Relaxed structures: Sc4AgZn5

One point defect at a time was put into Sc4AgZn5: Zn vacancy (site 2 of 3); Sc-on-Zn antisite (site 3 of 3); H interstitial. The perfect cell has 40 atoms. Its lattice was held, and the atoms relaxed.

Sc4AgZn5 (P4/mmm), relaxed in PBEsol:
{"group": "P4/mmm", "cell": {"a": 3.276, "c": 16.171}, "sites": [["Ag", "1a", 0, 0, 0], ["Sc", "2g", 0, 0, 0.1933], ["Sc", "2g", 0, 0, 0.3966], ["Zn", "1d", 0.5, 0.5, 0.5], ["Zn", "2h", 0.5, 0.5, 0.0884], ["Zn", "2h", 0.5, 0.5, 0.2953]]}

A neutral Zn vacancy (site 2 of 3) in Sc4AgZn5 (P4/mmm), 40-atom cell, relaxed in r2SCAN:
{"group": "I4mm", "cell": {"a": 6.607, "c": 32.657}, "sites": [["Ag", "8c", 0.2402, 0.2402, 0.2513], ["Sc", "8c", 0.2468, 0.2468, 0.3453], ["Sc", "8c", 0.2489, 0.2489, 0.6543], ["Sc", "8c", 0.2492, 0.2492, 0.0517], ["Sc", "8c", 0.2499, 0.2499, 0.948], ["Zn", "2a", 0, 0, 0.1037], ["Zn", "2a", 0, 0, 0.2058], ["Zn", "2a", 0, 0, 0.3955], ["Zn", "2a", 0, 0, 0.5008], ["Zn", "2a", 0, 0, 0.6015], ["Zn", "2a", 0, 0, 0.7078], ["Zn", "2a", 0, 0, 0.7932], ["Zn", "2a", 0, 0, 0.8962], ["Zn", "2a", 0, 0, 0.9992], ["Zn", "4b", 0, 0.5, 0.1026], ["Zn", "4b", 0, 0.5, 0.2074], ["Zn", "4b", 0, 0.5, 0.2931], ["Zn", "4b", 0, 0.5, 0.3967], ["Zn", "4b", 0, 0.5, 0.5]]}

A neutral Zn vacancy (site 2 of 3) in Sc4AgZn5 (P4/mmm), 40-atom cell, relaxed in PBEsol:
{"group": "I4mm", "cell": {"a": 6.552, "c": 32.342}, "sites": [["Ag", "8c", 0.2401, 0.2401, 0.2514], ["Sc", "8c", 0.2462, 0.2462, 0.3452], ["Sc", "8c", 0.2488, 0.2488, 0.6543], ["Sc", "8c", 0.2494, 0.2494, 0.9479], ["Sc", "8c", 0.2495, 0.2495, 0.0517], ["Zn", "2a", 0, 0, 0.1035], ["Zn", "2a", 0, 0, 0.2058], ["Zn", "2a", 0, 0, 0.3963], ["Zn", "2a", 0, 0, 0.5004], ["Zn", "2a", 0, 0, 0.6017], ["Zn", "2a", 0, 0, 0.708], ["Zn", "2a", 0, 0, 0.7934], ["Zn", "2a", 0, 0, 0.8957], ["Zn", "2a", 0, 0, 0.9995], ["Zn", "4b", 0, 0.5, 0.1026], ["Zn", "4b", 0, 0.5, 0.2073], ["Zn", "4b", 0, 0.5, 0.2933], ["Zn", "4b", 0, 0.5, 0.3966], ["Zn", "4b", 0, 0.5, 0.4999]]}

A neutral Sc-on-Zn antisite (site 3 of 3) in Sc4AgZn5 (P4/mmm), 40-atom cell, relaxed in r2SCAN:
{"group": "I4mm", "cell": {"a": 6.607, "c": 32.657}, "sites": [["Ag", "8c", 0.2459, 0.2459, 0.2486], ["Sc", "2a", 0, 0, 0.394], ["Sc", "8c", 0.2385, 0.2385, 0.8441], ["Sc", "8c", 0.2436, 0.2436, 0.9514], ["Sc", "8c", 0.2474, 0.2474, 0.5529], ["Sc", "8c", 0.2481, 0.2481, 0.1531], ["Zn", "2a", 0, 0, 0.005], ["Zn", "2a", 0, 0, 0.1011], ["Zn", "2a", 0, 0, 0.2056], ["Zn", "2a", 0, 0, 0.2978], ["Zn", "2a", 0, 0, 0.4979], ["Zn", "2a", 0, 0, 0.6047], ["Zn", "2a", 0, 0, 0.7049], ["Zn", "2a", 0, 0, 0.7889], ["Zn", "2a", 0, 0, 0.8994], ["Zn", "4b", 0, 0.5, 0.0024], ["Zn", "4b", 0, 0.5, 0.1027], ["Zn", "4b", 0, 0.5, 0.2049], ["Zn", "4b", 0, 0.5, 0.2923], ["Zn", "4b", 0, 0.5, 0.3978]]}

A neutral Sc-on-Zn antisite (site 3 of 3) in Sc4AgZn5 (P4/mmm), 40-atom cell, relaxed in PBEsol:
{"group": "I4mm", "cell": {"a": 6.552, "c": 32.342}, "sites": [["Ag", "8c", 0.2459, 0.2459, 0.2487], ["Sc", "2a", 0, 0, 0.394], ["Sc", "8c", 0.2392, 0.2392, 0.8444], ["Sc", "8c", 0.2443, 0.2443, 0.951], ["Sc", "8c", 0.2474, 0.2474, 0.5528], ["Sc", "8c", 0.2484, 0.2484, 0.1532], ["Zn", "2a", 0, 0, 0.0047], ["Zn", "2a", 0, 0, 0.1012], ["Zn", "2a", 0, 0, 0.2053], ["Zn", "2a", 0, 0, 0.2975], ["Zn", "2a", 0, 0, 0.4982], ["Zn", "2a", 0, 0, 0.6045], ["Zn", "2a", 0, 0, 0.705], ["Zn", "2a", 0, 0, 0.7894], ["Zn", "2a", 0, 0, 0.8994], ["Zn", "4b", 0, 0.5, 0.0023], ["Zn", "4b", 0, 0.5, 0.1027], ["Zn", "4b", 0, 0.5, 0.2049], ["Zn", "4b", 0, 0.5, 0.2925], ["Zn", "4b", 0, 0.5, 0.3977]]}

A neutral H interstitial in Sc4AgZn5 (P4/mmm), 40-atom cell, relaxed in r2SCAN:
{"group": "Immm", "cell": {"a": 6.607, "b": 6.607, "c": 32.657}, "sites": [["Ag", "8m", 0.2439, 0.5, 0.2495], ["H", "2d", 0, 0.5, 0], ["Sc", "8m", 0.2446, 0.5, 0.4468], ["Sc", "8m", 0.2471, 0.5, 0.0505], ["Sc", "8m", 0.2473, 0.5, 0.1539], ["Sc", "8m", 0.2482, 0.5, 0.3471], ["Zn", "4g", 0, 0.2161, 0], ["Zn", "4h", 0, 0.2524, 0.5], ["Zn", "8l", 0, 0.2375, 0.3977], ["Zn", "8l", 0, 0.2411, 0.2061], ["Zn", "8l", 0, 0.2482, 0.294], ["Zn", "8l", 0, 0.2527, 0.102]]}

A neutral H interstitial in Sc4AgZn5 (P4/mmm), 40-atom cell, relaxed in PBEsol:
{"group": "Immm", "cell": {"a": 6.552, "b": 6.552, "c": 32.342}, "sites": [["Ag", "8m", 0.2438, 0.5, 0.2495], ["H", "2d", 0, 0.5, 0], ["Sc", "8m", 0.244, 0.5, 0.4467], ["Sc", "8m", 0.2464, 0.5, 0.0503], ["Sc", "8m", 0.2469, 0.5, 0.154], ["Sc", "8m", 0.2478, 0.5, 0.3471], ["Zn", "4g", 0, 0.214, 0], ["Zn", "4h", 0, 0.2527, 0.5], ["Zn", "8l", 0, 0.236, 0.3977], ["Zn", "8l", 0, 0.241, 0.2059], ["Zn", "8l", 0, 0.2481, 0.2942], ["Zn", "8l", 0, 0.2526, 0.102]]}
